Relaxed structures: Zn2AsBr

Biaxial strain was applied to Zn2AsBr in the (001) plane. Positive strain is tensile. Indices refer to the conventional cell of the ordered crystal (P2). The atoms and the rest of the lattice relaxed, so that the only stress is the imposed one.

Zn2AsBr (P2), -1.6% biaxial strain in the (001) plane, relaxed in PBE+D3(BJ) (VASP):
{"group": "P2", "cell": {"a": 6.932, "b": 4.043, "c": 9.486, "beta": 90.23}, "sites": [["As", "1c", 0.5, 0.0724, 0], ["As", "2e", 0.248, 0.769, 0.3309], ["Br", "1a", 0, 0.4631, 0], ["Br", "2e", 0.2449, 0.2956, 0.6768], ["Zn", "1b", 0, 0.7027, 0.5], ["Zn", "1d", 0.5, 0.7679, 0.5], ["Zn", "2e", 0.2896, 0.2676, 0.1999], ["Zn", "2e", 0.3121, 0.6648, 0.8766]]}

Zn2AsBr (P2), -0.8% biaxial strain in the (001) plane, relaxed in PBE+D3(BJ) (VASP):
{"group": "P2", "cell": {"a": 6.988, "b": 4.076, "c": 9.44, "beta": 90.23}, "sites": [["As", "1c", 0.5, 0.0705, 0], ["As", "2e", 0.2481, 0.7675, 0.3311], ["Br", "1a", 0, 0.4629, 0], ["Br", "2e", 0.2462, 0.3001, 0.6771], ["Zn", "1b", 0, 0.7039, 0.5], ["Zn", "1d", 0.5, 0.764, 0.5], ["Zn", "2e", 0.2915, 0.2659, 0.2014], ["Zn", "2e", 0.3106, 0.6659, 0.8784]]}

Zn2AsBr (P2), +0.8% biaxial strain in the (001) plane, relaxed in PBE+D3(BJ) (VASP):
{"group": "P2", "cell": {"a": 7.101, "b": 4.142, "c": 9.348, "beta": 90.14}, "sites": [["As", "1c", 0.5, 0.0663, 0], ["As", "2e", 0.2487, 0.7635, 0.3314], ["Br", "1a", 0, 0.4664, 0], ["Br", "2e", 0.2486, 0.3068, 0.6781], ["Zn", "1b", 0, 0.704, 0.5], ["Zn", "1d", 0.5, 0.7561, 0.5], ["Zn", "2e", 0.2945, 0.2617, 0.204], ["Zn", "2e", 0.3069, 0.6716, 0.8808]]}

Zn2AsBr (P2), +1.6% biaxial strain in the (001) plane, relaxed in PBE+D3(BJ) (VASP):
{"group": "P2", "cell": {"a": 7.157, "b": 4.175, "c": 9.303, "beta": 90.05}, "sites": [["As", "1c", 0.5, 0.0645, 0], ["As", "2e", 0.2491, 0.7613, 0.3317], ["Br", "1a", 0, 0.471, 0], ["Br", "2e", 0.2498, 0.3094, 0.6788], ["Zn", "1b", 0, 0.7025, 0.5], ["Zn", "1d", 0.5, 0.7523, 0.5], ["Zn", "2e", 0.2957, 0.2596, 0.2052], ["Zn", "2e", 0.3056, 0.6745, 0.8818]]}

Zn2AsBr (P2), +1.6% biaxial strain in the (001) plane, other dimensions held, relaxed in PBE+D3(BJ) (VASP):
{"group": "P2", "cell": {"a": 7.157, "b": 4.175, "c": 9.392, "beta": 90.22}, "sites": [["As", "1c", 0.5, 0.0658, 0], ["As", "2e", 0.249, 0.7592, 0.3324], ["Br", "1a", 0, 0.4679, 0], ["Br", "2e", 0.2504, 0.3163, 0.6803], ["Zn", "1b", 0, 0.705, 0.5], ["Zn", "1d", 0.5, 0.7483, 0.5], ["Zn", "2e", 0.2983, 0.257, 0.2071], ["Zn", "2e", 0.3044, 0.6741, 0.8844]]}
